Orthorhombic Ba2CoAgAs2 from first principles

The starting structure is that of BaPdAs (P-6m2), with Pd replaced by equal parts of Co and Ag in one ordered arrangement.

Method
VASP relaxed the cell in PBEsol, with PBE PAW potentials (Co, As, Ag, Ba_sv), a 500 eV cutoff, Gaussian smearing of 0.1 eV. A copy was also relaxed with the machine-learned potential MACE-MPA-0.

Computing times, on virtual CPUs of a shared server
Method | k-points | One run
PBEsol (VASP) | 8×7×5 | 1.8 min on 16 CPUs
MACE-MPA-0 | n/a | under 1 s on 1 CPU
One run is the wall time to compute the 6-atom cell from scratch, at fixed geometry with those k-points, plus any analysis of its bands, orbitals and charges, which differs between methods.

The density of states is a broadened average over interpolated bands, and can be 20% or more from the value at the Fermi level itself. The spins were started parallel, and another order may lie lower.

Properties
Property | Method and value
Formation energy (eV/atom) | PBEsol gives −0.608, MACE-MPA-0 gives −0.611
Spin moment per atom (μB) | PBEsol gives 0.20
Volume per atom (Å³) | PBEsol gives 25.33, MACE-MPA-0 gives 26.83
Bulk modulus (GPa) | MACE-MPA-0 gives 43
Density of states within 0.4 eV of E_F (states/eV per atom) | PBEsol gives 0.69

It has no band gap in PBEsol, and the states at the Fermi level are mainly Co d.

Stability
At 0 K, MACE-MPA-0 finds no imaginary vibration in a supercell of 24 atoms.

Structure
The crystal is orthorhombic (Pmm2). Its primitive cell in fractional coordinates:
a, b, c = 4.269, 4.749, 7.498 Å; α, β, γ = 90°, 90°, 90°
Co 0 0.5 0.6719
As 0 0.5 0.3618
As 0.5 0.5 0.8114
Ag 0.5 0.5 0.1625
Ba 0 0 0.9884
Ba 0.5 0 0.5039